Relaxed structures: Bi2O2Te

In Bi2O2Te, a fraction x of the O atoms was replaced by S. Every composition used one cell of 10 atoms with 4 of these sites, and the atoms and the lattice relaxed.

Bi4SO3Te2 (C222), unstable to distortion according to a learned potential, relaxed in PBEsol (VASP):
{"group": "C222", "cell": {"a": 5.832, "b": 12.678, "c": 5.828}, "sites": [["Bi", "8l", 0.2309, 0.1031, 0.2707], ["O", "2a", 0, 0, 0], ["O", "2c", 0, 0.5, 0.5], ["O", "2d", 0, 0, 0.5], ["S", "2b", 0, 0.5, 0], ["Te", "4k", 0.25, 0.25, 0.7586]]}

Bi2SOTe (I-4m2), relaxed in r2SCAN (VASP):
{"group": "I-4m2", "cell": {"a": 4.283, "c": 13.145}, "sites": [["Bi", "4e", 0, 0, 0.3584], ["O", "2c", 0, 0.5, 0.25], ["S", "2d", 0, 0.5, 0.75], ["Te", "2a", 0, 0, 0]]}

Bi2SOTe (I-4m2), relaxed in PBEsol (VASP):
{"group": "I-4m2", "cell": {"a": 4.247, "c": 12.915}, "sites": [["Bi", "4e", 0, 0, 0.3608], ["O", "2d", 0, 0.5, 0.75], ["S", "2c", 0, 0.5, 0.25], ["Te", "2a", 0, 0, 0]]}

Bi4S3OTe2 (C222), unstable to distortion according to a learned potential, relaxed in PBEsol (VASP):
{"group": "C222", "cell": {"a": 6.206, "b": 12.831, "c": 6.299}, "sites": [["Bi", "8l", 0.2269, 0.3881, 0.2768], ["O", "2c", 0, 0.5, 0.5], ["S", "2a", 0, 0, 0], ["S", "2b", 0, 0.5, 0], ["S", "2d", 0, 0, 0.5], ["Te", "4k", 0.25, 0.25, 0.736]]}

Bi2S2Te (Fmmm), relaxed in r2SCAN (VASP):
{"group": "Fmmm", "cell": {"a": 6.508, "b": 6.508, "c": 13.182}, "sites": [["Bi", "8i", 0, 0, 0.3625], ["S", "8f", 0.25, 0.25, 0.25], ["Te", "4a", 0, 0, 0]]}

Bi2S2Te (started in Fmmm), relaxed in PBEsol (VASP):
{"group": "I4/mmm", "cell": {"a": 4.555, "c": 12.906}, "sites": [["Bi", "4e", 0, 0, 0.3653], ["S", "4d", 0, 0.5, 0.25], ["Te", "2a", 0, 0, 0]]}
